Relaxed structures: In2SbCl

Sheets with different numbers of (0001) layers were taken from layered In2SbCl, stacked as in the bulk. Indices refer to the conventional cell of the ordered crystal (P-6m2). Each sheet stands free in vacuum, and its atoms and in-plane lattice relaxed.

A sheet of In2SbCl (P-6m2), 1 layer, relaxed in rev-vdW-DF2 (VASP):
4
Lattice="4.9 0 0 -2.45 4.2435 0 0 0 16.8212" pbc="T T F"
In 0 0 6.54
Sb 2.45 1.415 7.008
Cl 0 0 9.436
In 2.45 1.415 10.311

A sheet of In2SbCl (P-6m2), 2 layers, relaxed in rev-vdW-DF2 (VASP):
8
Lattice="4.9549 0 0 -2.4775 4.2911 0 0 0 24.3826" pbc="T T F"
Sb 2.477 1.43 7.056
In 0 0 7.688
Cl 0 0 10.439
In 2.477 1.43 10.482
Cl 0 0 13.944
In 2.477 1.43 13.901
In 0 0 16.695
Sb 2.477 1.43 17.327

A sheet of In2SbCl (P-6m2), 3 layers, relaxed in rev-vdW-DF2 (VASP):
12
Lattice="5.1526 0 0 -2.5763 4.4623 0 0 0 31.9448" pbc="T T F"
Sb 2.576 1.487 8.136
In 0 0 8.401
Cl 0 0 11.169
In 2.576 1.487 11.212
In 2.576 1.487 14.41
Cl 0 0 14.706
In 0 0 17.495
Sb 2.576 1.487 17.62
In 0 0 20.531
Sb 2.576 1.487 20.515
Cl 0 0 23.38
In 2.576 1.487 23.746
